Relaxed structures: B3AlP2As2

In B3AlP2As2, a fraction x of the Al atoms was replaced by In. Every composition used one cell of 16 atoms with 2 of these sites, and the atoms and the lattice relaxed.

B3InP2As2 (P1), relaxed in PBEsol (VASP):
16
Lattice="-5.7856 1.6883 -0.031 -0.0002 6.7524 0 1.0199 -3.3763 -6.2937" pbc="T T T"
P -2.778 -1.688 -5.972
P -2.778 1.688 -5.972
B -2.249 0 -4.966
B -2.249 3.376 -4.966
As -0.208 0 -4.741
As -0.208 3.377 -4.741
In -5.255 3.377 -3.062
In -5.255 6.753 -3.062
As -2.771 0 -2.642
As -2.771 3.376 -2.642
B -2.553 1.688 -1.353
B -2.554 5.064 -1.353
P -0.629 1.688 -0.915
P -0.629 5.064 -0.915
B -5.767 1.688 -0.09
B -5.767 5.064 -0.09
